Relaxed structures: Bi3SbSeTe5

Sheets with different numbers of (001) layers were taken from layered Bi3SbSeTe5, stacked as in the bulk. Indices refer to the conventional cell of the ordered crystal (P1). Each sheet stands free in vacuum, and its atoms and in-plane lattice relaxed.

Bi3SbSeTe5 (Cm), relaxed in PBE+D3(BJ):
{"group": "Cm", "cell": {"a": 20.206, "b": 4.318, "c": 7.474, "beta": 97.12}, "sites": [["Bi", "2a", 0.0976, 0.5, 0.201], ["Bi", "2a", 0.3954, 0, 0.8062], ["Bi", "2a", 0.3997, 0.5, 0.2939], ["Sb", "2a", 0.1034, 0, 0.6997], ["Se", "2a", 0.3212, 0, 0.1091], ["Te", "2a", 0, 0, 0.9931], ["Te", "2a", 0.1862, 0, 0.3976], ["Te", "2a", 0.1865, 0.5, 0.8932], ["Te", "2a", 0.3109, 0.5, 0.601], ["Te", "2a", 0.4989, 0, 0.5051]]}

A sheet of Bi3SbSeTe5 (Cm), 1 layer, relaxed in PBE+D3(BJ):
10
Lattice="7.424 0.0086 0 -0.005 4.2844 0 0 0 20.5367" pbc="T T F"
Te 4.937 0.006 6.444
Se 1.252 2.144 6.725
Bi 6.229 2.149 8.168
Bi 2.448 0.003 8.262
Te 7.388 0.009 10.304
Te 3.741 2.147 10.294
Sb 4.928 0.006 12.335
Bi 1.244 2.144 12.301
Te 6.117 2.149 14.035
Te 2.536 0.003 14.071

A sheet of Bi3SbSeTe5 (Cm), 2 layers, relaxed in PBE+D3(BJ):
20
Lattice="7.446 0.0085 0 -0.0051 4.2985 0 0 0 30.6297" pbc="T T F"
Te 4.948 0.014 6.443
Se 1.279 2.159 6.744
Bi 6.253 2.165 8.146
Bi 2.466 0.011 8.284
Te 7.398 0.017 10.289
Te 3.789 2.162 10.306
Bi 1.253 2.159 12.238
Sb 4.958 0.014 12.376
Te 2.502 0.012 14.041
Te 6.201 2.165 14.05
Te 3.723 2.163 16.583
Se 0.019 0.01 16.789
Bi 5.035 0.015 18.3
Bi 1.211 2.16 18.351
Te 2.512 0.013 20.368
Te 6.181 2.166 20.414
Bi 0.027 0.01 22.403
Sb 3.713 2.163 22.415
Te 4.9 0.015 24.11
Te 1.319 2.161 24.158

A sheet of Bi3SbSeTe5 (Cm), 3 layers, relaxed in PBE+D3(BJ):
30
Lattice="7.4543 0.0075 0 -0.0057 4.3023 0 0 0 40.7228" pbc="T T F"
Te 4.955 0.015 6.453
Se 1.28 2.163 6.754
Bi 6.26 2.167 8.154
Bi 2.468 0.012 8.291
Te 7.409 0.018 10.296
Te 3.794 2.166 10.311
Bi 1.255 2.164 12.242
Sb 4.965 0.016 12.38
Te 2.507 0.015 14.043
Te 6.21 2.169 14.054
Te 3.725 2.172 16.577
Se 0.041 0.018 16.799
Bi 5.048 0.022 18.277
Bi 1.224 2.17 18.37
Te 2.553 0.021 20.38
Te 6.177 2.176 20.402
Bi 0.037 0.019 22.347
Sb 3.737 2.174 22.464
Te 4.977 0.025 24.138
Te 1.28 2.172 24.14
Te 2.505 0.027 26.672
Se 6.245 2.182 26.876
Bi 7.445 0.033 28.439
Bi 3.814 2.18 28.388
Te 4.966 0.03 30.498
Te 1.287 2.178 30.452
Sb 2.497 0.029 32.498
Bi 6.256 2.184 32.487
Te 0.099 0.026 34.238
Te 3.678 2.181 34.191
